Relaxed structures: InN

Biaxial strain was applied to InN in the (001) plane. Positive strain is tensile. The atoms and the rest of the lattice relaxed, so that the only stress is the imposed one.

InN (F-43m), -0.8% biaxial strain in the (001) plane, relaxed in PBEsol (GPAW):
{"group": "I-4m2", "cell": {"a": 3.493, "c": 5.033}, "sites": [["In", "2a", 0, 0, 0], ["N", "2d", 0, 0.5, 0.75]]}

InN (F-43m), -1.6% biaxial strain in the (001) plane, relaxed in PBEsol (GPAW):
{"group": "I-4m2", "cell": {"a": 3.465, "c": 5.085}, "sites": [["In", "2a", 0, 0, 0], ["N", "2d", 0, 0.5, 0.75]]}

InN (F-43m), -2.4% biaxial strain in the (001) plane, relaxed in PBEsol (GPAW):
{"group": "I-4m2", "cell": {"a": 3.437, "c": 5.136}, "sites": [["In", "2a", 0, 0, 0], ["N", "2d", 0, 0.5, 0.75]]}

InN (F-43m), -2.4% biaxial strain in the (001) plane, other dimensions held, relaxed in PBEsol (GPAW):
{"group": "I-4m2", "cell": {"a": 3.437, "c": 4.98}, "sites": [["In", "2a", 0, 0, 0], ["N", "2d", 0, 0.5, 0.75]]}
